Relaxed structures: GeSi3O8

Hydrostatic pressure was applied to GeSi3O8. The atoms and the lattice relaxed at each pressure.

GeSi3O8 (P-4m2), at 3 GPa, relaxed in PBE (VASP):
{"group": "P-4m2", "cell": {"a": 5.32, "c": 7.565}, "sites": [["Ge", "1b", 0.5, 0.5, 0], ["O", "4j", 0, 0.2505, 0.6194], ["O", "4k", 0.2436, 0.5, 0.8639], ["Si", "1d", 0, 0, 0.5], ["Si", "2g", 0, 0.5, 0.7397]]}

GeSi3O8 (P-4m2), at 6 GPa, relaxed in PBE (VASP):
{"group": "P-4m2", "cell": {"a": 5.285, "c": 7.519}, "sites": [["Ge", "1b", 0.5, 0.5, 0], ["O", "4j", 0, 0.2505, 0.6193], ["O", "4k", 0.2437, 0.5, 0.8638], ["Si", "1d", 0, 0, 0.5], ["Si", "2g", 0, 0.5, 0.7397]]}

GeSi3O8 (P-4m2), at 9 GPa, relaxed in PBE (VASP):
{"group": "P-4m2", "cell": {"a": 5.251, "c": 7.477}, "sites": [["Ge", "1b", 0.5, 0.5, 0], ["O", "4j", 0, 0.2505, 0.6193], ["O", "4k", 0.2439, 0.5, 0.8637], ["Si", "1d", 0, 0, 0.5], ["Si", "2g", 0, 0.5, 0.7397]]}
